Li4MnTe3O12 (P2)

The starting structure is Materials Project mp-777779.

VASP relaxed the atoms and the lattice in PBE+U, with PBE PAW potentials (Li_sv, O, Mn_pv, Te), a 520 eV cutoff, Gaussian smearing of 0.05 eV, U = 3.9 eV on Mn d and 5×3×5 k-points along the computed cell's own vectors. r2SCAN was run once at that geometry, with no U, from the same starting spins. The spins are collinear and spin–orbit coupling is left out, so no moment has an orbital part. An atom's moment is the part within a sphere round it, so the atoms' moments needn't add up to the cell's. In a test, such moments on V to Ni lay typically 0.2 to 0.4 μB from measured ordered moments.

Computing times, on virtual CPUs of a shared Intel Xeon server
Method | k-points | Work | Runs | Total CPU time
PBE+U (VASP) | 5×3×5 | 1 cell of 20 atoms, relaxed | 2 | 34 min
r2SCAN (VASP) | 5×3×5 | 1 cell of 20 atoms, fixed geometry | 1 | 38 min
A total includes any relaxation, mostly from another method's geometry, and further runs for band edges, spin states, other properties or references, whose cells and meshes can differ.

The PBE+U formation energy is against the pure elements, each relaxed by the same method but with no U on Mn. It includes the fitted corrections of Wang et al. (2021) that the Materials Project uses: −0.687 eV for each O and −1.668 eV for each Mn. In a test on known compounds, such values lay typically 0.05 eV per atom from measured enthalpies, and over 0.18 in one case of ten. It doesn't show whether the crystal is stable against other compounds.

The crystal is monoclinic, P2 (No. 3), with a = 5.009 Å, b = 8.844 Å, c = 5.149 Å, β = 93.3°. These and the sites are of the conventional cell, and the computed one has 20 atoms.

Element | Site | Position | Spin moment in PBE+U (μB) | Spin moment in r2SCAN (μB)
Li | 1d | 1/2, 0.6879, 1/2 | 0.00 | 0.00
Li | 1b | 0, 0.8719, 1/2 | 0.00 | 0.00
Li | 1c | 1/2, 0.2981, 0 | 0.00 | 0.00
Li | 1a | 0, 0.1721, 0 | 0.00 | 0.00
O | 2e | 0.2407, 0.2496, 0.3465 | −0.02 | 0.01
O | 2e | 0.2169, 0.5565, 0.3524 | 0.00 | 0.00
O | 2e | 0.2861, 0.9489, 0.3065 | −0.06 | −0.03
O | 2e | 0.7949, 0.4189, 0.1662 | 0.00 | 0.00
O | 2e | 0.6950, 0.0931, 0.1887 | −0.02 | 0.02
O | 2e | 0.7179, 0.7781, 0.1867 | 0.00 | 0.00
Mn | 1d | 1/2, 0.1026, 1/2 | 3.15 | 2.89
Te | 1a | 0, 0.5987, 0 | 0.00 | 0.00
Te | 1b | 0, 0.3940, 1/2 | 0.00 | 0.00
Te | 1c | 1/2, 0.9256, 0 | 0.01 | 0.01

Property | Method and value
Net spin moment of the 20-atom cell | PBE+U gives 3.00 μB, r2SCAN gives 3.00 μB
Formation energy | PBE+U gives −1.844 eV/atom
Volume | PBE+U gives 11.39 Å³ per atom

In PBE+U the state given has parallel spins, and a gap at the computed k-points. Its spins started with sizes of 5 μB on Mn. The crystal was relaxed from a start with parallel spins. No other order was tried, so the true one is left open. The relaxation kept the symmetry of the atoms and their starting spins. Any distortions of under 0.02 Å were then averaged out.